Relaxed structures: MnSb

The outermost plane of Mn on both faces of a (11-20) film of MnSb was replaced by Ti, Ni or Pt. The film has 16 atoms in its cell. They relaxed, at the in-plane lattice that an earlier step gave it.

A (11-20) film of MnSb, about 8 Å thick, spin-polarized, relaxed in PBEsol:
16
Lattice="5.4474 0 0 0 6.9121 0 0 0 18.9849" pbc="T T F"
Sb 4.086 1.196 6.391
Sb 1.362 5.716 6.391
Mn 0 3.456 6.679
Mn 2.724 3.456 6.679
Mn 0 0 8.342
Mn 2.724 0 8.342
Sb 1.362 2.279 8.614
Sb 4.086 4.633 8.614
Sb 4.086 1.177 10.371
Sb 1.362 5.735 10.371
Mn 0 3.456 10.642
Mn 2.724 3.456 10.642
Mn 0 0 12.306
Mn 2.724 0 12.306
Sb 1.362 2.26 12.594
Sb 4.086 4.652 12.594

A (11-20) film of MnSb, about 8 Å thick, with Ti for the outermost Mn, spin-polarized, relaxed in PBEsol:
16
Lattice="5.4474 0 0 0 6.9121 0 0 0 19.2021" pbc="T T F"
Sb 4.086 1.108 6.487
Sb 1.362 5.804 6.487
Ti 0 3.456 6.568
Ti 2.724 3.456 6.568
Mn 0 0 8.475
Mn 2.724 0 8.475
Sb 1.362 2.329 8.678
Sb 4.086 4.583 8.678
Sb 4.086 1.127 10.524
Sb 1.362 5.785 10.524
Mn 0 3.456 10.727
Mn 2.724 3.456 10.727
Ti 0 0 12.634
Ti 2.724 0 12.634
Sb 1.362 2.348 12.715
Sb 4.086 4.564 12.715

A (11-20) film of MnSb, about 8 Å thick, with Ni for the outermost Mn, spin-polarized, relaxed in PBEsol:
16
Lattice="5.4474 0 0 0 6.9121 0 0 0 19.2021" pbc="T T F"
Sb 4.086 1.37 6.625
Sb 1.362 5.542 6.625
Ni 0 3.456 7.043
Ni 2.724 3.456 7.043
Mn 0 0 8.447
Mn 2.724 0 8.447
Sb 1.362 2.281 8.744
Sb 4.086 4.631 8.744
Sb 4.086 1.175 10.458
Sb 1.362 5.738 10.458
Mn 0 3.456 10.755
Mn 2.724 3.456 10.755
Ni 0 0 12.159
Ni 2.724 0 12.159
Sb 1.362 2.086 12.577
Sb 4.086 4.826 12.577

A (11-20) film of MnSb, about 8 Å thick, with Pt for the outermost Mn, spin-polarized, relaxed in PBEsol:
16
Lattice="5.4474 0 0 0 6.9121 0 0 0 19.2021" pbc="T T F"
Sb 4.086 1.218 6.429
Sb 1.362 5.695 6.429
Pt 0 3.456 6.942
Pt 2.724 3.456 6.942
Mn 0 0 8.385
Mn 2.724 0 8.385
Sb 1.362 2.245 8.835
Sb 4.086 4.667 8.835
Sb 4.086 1.211 10.367
Sb 1.362 5.701 10.367
Mn 0 3.456 10.817
Mn 2.724 3.456 10.817
Pt 0 0 12.26
Pt 2.724 0 12.26
Sb 1.362 2.238 12.773
Sb 4.086 4.674 12.773
